Relaxed structures: Sc3Se2S

Films of Sc3Se2S with (001) faces were cut to different thicknesses. Each has the bulk's composition, and bare surfaces. Indices refer to the conventional cell of the ordered crystal (Immm). On the cubic axes of the simpler crystal in which S and Se aren't told apart, (001) is of the type {110}. The in-plane lattice was held at the bulk's, and all atoms relaxed.

Sc3Se2S (Immm), relaxed in r2SCAN:
{"group": "Immm", "cell": {"a": 3.804, "b": 5.345, "c": 11.514}, "sites": [["S", "2d", 0, 0.5, 0], ["Sc", "2a", 0, 0, 0], ["Sc", "4i", 0, 0, 0.3541], ["Se", "4j", 0, 0.5, 0.3281]]}

Sc3Se2S (Immm), relaxed in r2SCAN+SOC:
{"group": "Immm", "cell": {"a": 3.804, "b": 5.345, "c": 11.514}, "sites": [["S", "2d", 0, 0.5, 0], ["Sc", "2a", 0, 0, 0], ["Sc", "4i", 0, 0, 0.3541], ["Se", "4j", 0, 0.5, 0.3281]]}

The (001) surface of Sc3Se2S (Immm), 5.7 Å film, relaxed in r2SCAN:
6
Lattice="5.345 0 0 0 3.8046 0 0 0 16.9366" pbc="T T F"
Se 2.672 0 6.455
Sc 0 0 6.908
S 0 1.902 8.468
Sc 2.672 1.902 8.468
Sc 0 0 10.029
Se 2.672 0 10.482

The (001) surface of Sc3Se2S (Immm), 5.7 Å film, relaxed in PBEsol:
6
Lattice="5.2843 0 0 0 3.7465 0 0 0 16.9366" pbc="T T F"
Se 2.642 0 6.46
Sc 0 0 6.908
S 0 1.873 8.468
Sc 2.642 1.873 8.468
Sc 0 0 10.028
Se 2.642 0 10.476

The (001) surface of Sc3Se2S (Immm), 5.7 Å film, relaxed in r2SCAN+SOC:
6
Lattice="5.345 0 0 0 3.8043 0 0 0 16.9366" pbc="T T F"
Se 2.673 0 6.455
Sc 0 0 6.908
S 0 1.902 8.468
Sc 2.673 1.902 8.468
Sc 0 0 10.029
Se 2.673 0 10.482

The (001) surface of Sc3Se2S (Immm), 11.4 Å film, relaxed in r2SCAN:
12
Lattice="5.345 0 0 0 3.8046 0 0 0 22.6371" pbc="T T F"
Se 2.672 0 6.397
Sc 0 0 6.922
Sc 2.672 1.902 8.34
S 0 1.902 8.489
Sc 0 0 10.17
Se 2.672 0 10.382
Se 0 1.902 12.256
Sc 2.672 1.902 12.467
S 2.672 0 14.148
Sc 0 0 14.297
Sc 2.672 1.902 15.716
Se 0 1.902 16.24

The (001) surface of Sc3Se2S (Immm), 11.4 Å film, relaxed in PBEsol:
12
Lattice="5.2843 0 0 0 3.7465 0 0 0 22.6371" pbc="T T F"
Se 2.642 0 6.434
Sc 0 0 6.955
Sc 2.642 1.873 8.382
S 0 1.873 8.522
Sc 0 0 10.198
Se 2.642 0 10.396
Se 0 1.873 12.241
Sc 2.642 1.873 12.439
S 2.642 0 14.115
Sc 0 0 14.255
Sc 2.642 1.873 15.683
Se 0 1.873 16.204

The (001) surface of Sc3Se2S (Immm), 11.4 Å film, relaxed in r2SCAN+SOC:
12
Lattice="5.345 0 0 0 3.8043 0 0 0 22.6371" pbc="T T F"
Se 2.673 0 6.397
Sc 0 0 6.921
Sc 2.673 1.902 8.34
S 0 1.902 8.489
Sc 0 0 10.17
Se 2.673 0 10.382
Se 0 1.902 12.256
Sc 2.673 1.902 12.467
S 2.673 0 14.148
Sc 0 0 14.297
Sc 2.673 1.902 15.716
Se 0 1.902 16.24

The (001) surface of Sc3Se2S (Immm), 17.1 Å film, relaxed in r2SCAN:
18
Lattice="5.345 0 0 0 3.8046 0 0 0 28.3376" pbc="T T F"
Se 2.672 0 6.374
Sc 0 0 6.891
Sc 2.672 1.902 8.317
S 0 1.902 8.453
Sc 0 0 10.13
Se 2.672 0 10.376
Se 0 1.902 12.2
Sc 2.672 1.902 12.483
Sc 0 0 14.169
S 2.672 0 14.169
Sc 2.672 1.902 15.854
Se 0 1.902 16.137
Se 2.672 0 17.962
Sc 0 0 18.208
S 0 1.902 19.885
Sc 2.672 1.902 20.021
Sc 0 0 21.446
Se 2.672 0 21.963

The (001) surface of Sc3Se2S (Immm), 17.1 Å film, relaxed in PBEsol:
18
Lattice="5.2843 0 0 0 3.7465 0 0 0 28.3376" pbc="T T F"
Se 2.642 0 6.44
Sc 0 0 6.949
Sc 2.642 1.873 8.389
S 0 1.873 8.51
Sc 0 0 10.184
Se 2.642 0 10.42
Se 0 1.873 12.212
Sc 2.642 1.873 12.494
Sc 0 0 14.169
S 2.642 0 14.169
Sc 2.642 1.873 15.843
Se 0 1.873 16.126
Se 2.642 0 17.917
Sc 0 0 18.154
S 0 1.873 19.827
Sc 2.642 1.873 19.949
Sc 0 0 21.388
Se 2.642 0 21.898

The (001) surface of Sc3Se2S (Immm), 17.1 Å film, relaxed in r2SCAN+SOC:
18
Lattice="5.345 0 0 0 3.8043 0 0 0 28.3376" pbc="T T F"
Se 2.673 0 6.375
Sc 0 0 6.891
Sc 2.673 1.902 8.317
S 0 1.902 8.453
Sc 0 0 10.13
Se 2.673 0 10.376
Se 0 1.902 12.201
Sc 2.673 1.902 12.483
Sc 0 0 14.169
S 2.673 0 14.169
Sc 2.673 1.902 15.854
Se 0 1.902 16.137
Se 2.673 0 17.962
Sc 0 0 18.208
S 0 1.902 19.885
Sc 2.673 1.902 20.02
Sc 0 0 21.446
Se 2.673 0 21.963

The (001) surface of Sc3Se2S (Immm), 22.8 Å film, relaxed in r2SCAN:
24
Lattice="5.345 0 0 0 3.8046 0 0 0 34.0381" pbc="T T F"
Se 2.672 0 6.348
Sc 0 0 6.866
Sc 2.672 1.902 8.29
S 0 1.902 8.43
Sc 0 0 10.108
Se 2.672 0 10.347
Se 0 1.902 12.178
Sc 2.672 1.902 12.455
Sc 0 0 14.145
S 2.672 0 14.134
Sc 2.672 1.902 15.815
Se 0 1.902 16.127
Se 2.672 0 17.911
Sc 0 0 18.223
S 0 1.902 19.904
Sc 2.672 1.902 19.893
Sc 0 0 21.583
Se 2.672 0 21.86
Se 0 1.902 23.691
Sc 2.672 1.902 23.93
S 2.672 0 25.609
Sc 0 0 25.748
Sc 2.672 1.902 27.172
Se 0 1.902 27.69

The (001) surface of Sc3Se2S (Immm), 22.8 Å film, relaxed in PBEsol:
24
Lattice="5.2843 0 0 0 3.7465 0 0 0 34.0381" pbc="T T F"
Se 2.642 0 6.442
Sc 0 0 6.954
Sc 2.642 1.873 8.391
S 0 1.873 8.517
Sc 0 0 10.192
Se 2.642 0 10.419
Se 0 1.873 12.219
Sc 2.642 1.873 12.491
Sc 0 0 14.175
S 2.642 0 14.16
Sc 2.642 1.873 15.833
Se 0 1.873 16.146
Se 2.642 0 17.892
Sc 0 0 18.205
S 0 1.873 19.878
Sc 2.642 1.873 19.863
Sc 0 0 21.547
Se 2.642 0 21.819
Se 0 1.873 23.619
Sc 2.642 1.873 23.846
S 2.642 0 25.522
Sc 0 0 25.647
Sc 2.642 1.873 27.085
Se 0 1.873 27.596

The (001) surface of Sc3Se2S (Immm), 22.8 Å film, relaxed in r2SCAN+SOC:
24
Lattice="5.345 0 0 0 3.8043 0 0 0 34.0381" pbc="T T F"
Se 2.673 0 6.348
Sc 0 0 6.866
Sc 2.673 1.902 8.29
S 0 1.902 8.429
Sc 0 0 10.108
Se 2.673 0 10.347
Se 0 1.902 12.178
Sc 2.673 1.902 12.455
Sc 0 0 14.145
S 2.673 0 14.134
Sc 2.673 1.902 15.815
Se 0 1.902 16.127
Se 2.673 0 17.911
Sc 0 0 18.223
S 0 1.902 19.904
Sc 2.673 1.902 19.893
Sc 0 0 21.583
Se 2.673 0 21.86
Se 0 1.902 23.692
Sc 2.673 1.902 23.93
S 2.673 0 25.609
Sc 0 0 25.748
Sc 2.673 1.902 27.172
Se 0 1.902 27.69
